Relaxed structures: CrPd2Au

In CrPd2Au, a fraction x of the Au atoms was replaced by Ag. Every composition used one cell of 8 atoms with 2 of these sites, and the atoms and the lattice relaxed.

CrPd2Au (P4/mmm), spin-polarized, relaxed in r2SCAN:
{"group": "P4/mmm", "cell": {"a": 4.002, "c": 3.855}, "sites": [["Au", "1c", 0.5, 0.5, 0], ["Cr", "1a", 0, 0, 0], ["Pd", "2e", 0, 0.5, 0.5]]}

CrPd2Au (P4/mmm), spin-polarized, relaxed in PBEsol:
{"group": "P4/mmm", "cell": {"a": 3.934, "c": 3.831}, "sites": [["Au", "1c", 0.5, 0.5, 0], ["Cr", "1a", 0, 0, 0], ["Pd", "2e", 0, 0.5, 0.5]]}

CrPd2Au (P4/mmm), spin-polarized, relaxed in HSE06:
{"group": "P4/mmm", "cell": {"a": 4.041, "c": 3.836}, "sites": [["Au", "1c", 0.5, 0.5, 0], ["Cr", "1a", 0, 0, 0], ["Pd", "2e", 0, 0.5, 0.5]]}

CrPd2Au (P4/mmm), spin-polarized, relaxed in HISS:
{"group": "P4/mmm", "cell": {"a": 4.071, "c": 3.825}, "sites": [["Au", "1c", 0.5, 0.5, 0], ["Cr", "1a", 0, 0, 0], ["Pd", "2e", 0, 0.5, 0.5]]}

Cr2Pd4AgAu (I4/mmm), spin-polarized, relaxed in PBEsol:
{"group": "I4/mmm", "cell": {"a": 5.592, "c": 7.576}, "sites": [["Ag", "2a", 0, 0, 0], ["Au", "2b", 0, 0, 0.5], ["Cr", "4c", 0, 0.5, 0], ["Pd", "8f", 0.25, 0.25, 0.25]]}

Cr2Pd4AgAu (I4/mmm), spin-polarized, relaxed in HSE06:
{"group": "I4/mmm", "cell": {"a": 5.735, "c": 7.642}, "sites": [["Ag", "2a", 0, 0, 0], ["Au", "2b", 0, 0, 0.5], ["Cr", "4c", 0, 0.5, 0], ["Pd", "8f", 0.25, 0.25, 0.25]]}

Cr2Pd4AgAu (I4/mmm), spin-polarized, relaxed in HISS:
{"group": "I4/mmm", "cell": {"a": 5.783, "c": 7.589}, "sites": [["Ag", "2a", 0, 0, 0], ["Au", "2b", 0, 0, 0.5], ["Cr", "4c", 0, 0.5, 0], ["Pd", "8f", 0.25, 0.25, 0.25]]}

CrPd2Ag (P4/mmm), spin-polarized, relaxed in r2SCAN:
{"group": "P4/mmm", "cell": {"a": 4.051, "c": 3.755}, "sites": [["Ag", "1c", 0.5, 0.5, 0], ["Cr", "1a", 0, 0, 0], ["Pd", "2e", 0, 0.5, 0.5]]}

CrPd2Ag (P4/mmm), spin-polarized, relaxed in HISS:
{"group": "P4/mmm", "cell": {"a": 4.128, "c": 3.742}, "sites": [["Ag", "1c", 0.5, 0.5, 0], ["Cr", "1a", 0, 0, 0], ["Pd", "2e", 0, 0.5, 0.5]]}
